Relaxed structures: SiGeC2

In SiGeC2, a fraction x of the Si atoms was replaced by Sn. Every composition used one cell of 16 atoms with 4 of these sites, and the atoms and the lattice relaxed.

SiGeC2 (P-4m2), relaxed in HSE06:
{"group": "P-4m2", "cell": {"a": 3.151, "c": 8.903}, "sites": [["C", "1a", 0, 0, 0], ["C", "1d", 0, 0, 0.5], ["C", "2f", 0.5, 0.5, 0.2617], ["Ge", "2g", 0, 0.5, 0.1301], ["Si", "2g", 0, 0.5, 0.6199]]}

SiGeC2 (P-4m2), relaxed in PBEsol:
{"group": "P-4m2", "cell": {"a": 3.155, "c": 8.912}, "sites": [["C", "1a", 0, 0, 0], ["C", "1d", 0, 0, 0.5], ["C", "2f", 0.5, 0.5, 0.2618], ["Ge", "2g", 0, 0.5, 0.1301], ["Si", "2g", 0, 0.5, 0.6199]]}

SnSi3Ge4C8 (Fmm2), relaxed in PBEsol:
{"group": "Fmm2", "cell": {"a": 6.427, "b": 6.432, "c": 18.132}, "sites": [["C", "8c", 0, 0.2275, 0.6868], ["C", "8c", 0, 0.2447, 0.4335], ["C", "8d", 0.2281, 0, 0.8192], ["C", "8d", 0.2451, 0, 0.0606], ["Ge", "4a", 0, 0, 0.499], ["Ge", "4a", 0, 0, 0.9957], ["Ge", "8b", 0.25, 0.25, 0.1238], ["Si", "4a", 0, 0, 0.7527], ["Si", "8b", 0.25, 0.25, 0.3761], ["Sn", "4a", 0, 0, 0.2526]]}

SnSi3Ge4C8 (Fmm2), relaxed in r2SCAN:
{"group": "Fmm2", "cell": {"a": 6.431, "b": 6.437, "c": 18.146}, "sites": [["C", "8c", 0, 0.2275, 0.6868], ["C", "8c", 0, 0.2448, 0.4335], ["C", "8d", 0.2282, 0, 0.8191], ["C", "8d", 0.2452, 0, 0.0606], ["Ge", "4a", 0, 0, 0.499], ["Ge", "4a", 0, 0, 0.9959], ["Ge", "8b", 0.25, 0.25, 0.1238], ["Si", "4a", 0, 0, 0.7526], ["Si", "8b", 0.25, 0.25, 0.3761], ["Sn", "4a", 0, 0, 0.2525]]}

SnSiGe2C4 (I212121), relaxed in HSE06:
{"group": "I2_12_12_1", "cell": {"a": 4.623, "b": 4.634, "c": 18.406}, "sites": [["C", "4a", 0.2408, 0.5, 0.75], ["C", "4b", 0.25, 0.4545, 0.5], ["C", "8d", 0.2234, 0.0169, 0.3727], ["Ge", "4c", 0, 0.25, 0.19], ["Ge", "4c", 0, 0.25, 0.6872], ["Si", "4c", 0, 0.25, 0.4365], ["Sn", "4c", 0, 0.25, 0.9364]]}

SnSiGe2C4 (I212121), relaxed in PBEsol:
{"group": "I2_12_12_1", "cell": {"a": 4.628, "b": 4.638, "c": 18.431}, "sites": [["C", "4a", 0.2405, 0, 0.25], ["C", "4b", 0.25, 0.0465, 0.5], ["C", "8d", 0.2228, 0.4828, 0.6274], ["Ge", "4c", 0, 0.25, 0.3129], ["Ge", "4c", 0, 0.25, 0.8099], ["Si", "4c", 0, 0.25, 0.5636], ["Sn", "4c", 0, 0.25, 0.0636]]}

SnSiGe2C4 (I212121), relaxed in r2SCAN:
{"group": "I2_12_12_1", "cell": {"a": 4.634, "b": 4.646, "c": 18.442}, "sites": [["C", "4a", 0.2406, 0.5, 0.75], ["C", "4b", 0.25, 0.4535, 0.5], ["C", "8d", 0.2228, 0.0173, 0.3726], ["Ge", "4c", 0, 0.25, 0.19], ["Ge", "4c", 0, 0.25, 0.6872], ["Si", "4c", 0, 0.25, 0.4365], ["Sn", "4c", 0, 0.25, 0.9364]]}

Sn3SiGe4C8 (Fmm2), relaxed in PBEsol:
{"group": "Fmm2", "cell": {"a": 6.654, "b": 6.666, "c": 18.878}, "sites": [["C", "8c", 0, 0.226, 0.3201], ["C", "8c", 0, 0.2454, 0.0603], ["C", "8d", 0.2282, 0, 0.442], ["C", "8d", 0.2457, 0, 0.6777], ["Ge", "4a", 0, 0, 0.1208], ["Ge", "4a", 0, 0, 0.6182], ["Ge", "8b", 0.25, 0.25, 0.0011], ["Si", "4a", 0, 0, 0.3805], ["Sn", "4a", 0, 0, 0.8804], ["Sn", "8b", 0.25, 0.25, 0.2489]]}

Sn3SiGe4C8 (Fmm2), relaxed in r2SCAN:
{"group": "Fmm2", "cell": {"a": 6.664, "b": 6.676, "c": 18.906}, "sites": [["C", "8c", 0, 0.2259, 0.3202], ["C", "8c", 0, 0.2454, 0.0603], ["C", "8d", 0.2281, 0, 0.442], ["C", "8d", 0.2457, 0, 0.6777], ["Ge", "4a", 0, 0, 0.1207], ["Ge", "4a", 0, 0, 0.6182], ["Ge", "8b", 0.25, 0.25, 0.001], ["Si", "4a", 0, 0, 0.3805], ["Sn", "4a", 0, 0, 0.8804], ["Sn", "8b", 0.25, 0.25, 0.2489]]}

SnGeC2 (P-4m2), relaxed in HSE06:
{"group": "P-4m2", "cell": {"a": 3.383, "c": 9.642}, "sites": [["C", "1a", 0, 0, 0], ["C", "1d", 0, 0, 0.5], ["C", "2f", 0.5, 0.5, 0.2271], ["Ge", "2g", 0, 0.5, 0.1144], ["Sn", "2g", 0, 0.5, 0.6357]]}

SnGeC2 (P-4m2), relaxed in PBEsol:
{"group": "P-4m2", "cell": {"a": 3.386, "c": 9.654}, "sites": [["C", "1a", 0, 0, 0], ["C", "1d", 0, 0, 0.5], ["C", "2f", 0.5, 0.5, 0.2266], ["Ge", "2g", 0, 0.5, 0.1142], ["Sn", "2g", 0, 0.5, 0.6358]]}

SnGeC2 (P-4m2), relaxed in r2SCAN:
{"group": "P-4m2", "cell": {"a": 3.392, "c": 9.676}, "sites": [["C", "1a", 0, 0, 0], ["C", "1d", 0, 0, 0.5], ["C", "2f", 0.5, 0.5, 0.2266], ["Ge", "2g", 0, 0.5, 0.1142], ["Sn", "2g", 0, 0.5, 0.6358]]}
